Relaxed structures: CaPb

Films of CaPb were cut with (110) or (101) faces. Each has the bulk's composition, and bare surfaces. The in-plane lattice was held at the bulk's, and all atoms relaxed.

CaPb (P4/mmm), relaxed in r2SCAN (our DFT code):
{"group": "P4/mmm", "cell": {"a": 3.593, "c": 4.58}, "sites": [["Ca", "1a", 0, 0, 0], ["Pb", "1d", 0.5, 0.5, 0.5]]}

The (110) surface of CaPb (P4/mmm), 12.6 Å film, relaxed in r2SCAN (our DFT code):
10
Lattice="4.5798 0 0 0 5.0814 0 0 0 23.0616" pbc="T T F"
Ca 0 2.541 6.324
Pb 2.29 0 6.487
Pb 2.29 2.541 8.872
Ca 0 0 9.014
Pb 2.29 0 11.531
Ca 0 2.541 11.531
Ca 0 0 14.047
Pb 2.29 2.541 14.19
Pb 2.29 0 16.575
Ca 0 2.541 16.738

The (110) surface of CaPb (P4/mmm), 12.6 Å film, relaxed in PBEsol (Quantum ESPRESSO):
10
Lattice="4.5347 0 0 0 5.0297 0 0 0 23.0616" pbc="T T F"
Ca 0 2.515 6.372
Pb 2.267 0 6.556
Pb 2.267 2.515 8.908
Ca 0 0 9.041
Pb 2.267 0 11.531
Ca 0 2.515 11.531
Ca 0 0 14.02
Pb 2.267 2.515 14.153
Pb 2.267 0 16.505
Ca 0 2.515 16.69

The (101) surface of CaPb (P4/mmm), 11.2 Å film, relaxed in r2SCAN (our DFT code):
8
Lattice="5.8211 0 0 0 3.5931 0 0 0 21.3974" pbc="T T F"
Ca 3.539 0 6.45
Pb 0.539 1.797 6.446
Pb 4.4 1.797 9.192
Ca 1.468 0 9.329
Ca 4.91 0 12.068
Pb 1.979 1.797 12.205
Ca 2.839 0 14.947
Pb 0.019 1.797 14.952

The (101) surface of CaPb (P4/mmm), 11.2 Å film, relaxed in PBEsol (Quantum ESPRESSO):
8
Lattice="5.763 0 0 0 3.5565 0 0 0 21.3974" pbc="T T F"
Ca 3.505 0 6.472
Pb 0.551 1.778 6.502
Pb 4.348 1.778 9.209
Ca 1.455 0 9.346
Ca 4.86 0 12.052
Pb 1.967 1.778 12.189
Ca 2.81 0 14.926
Pb 0.001 1.778 14.896
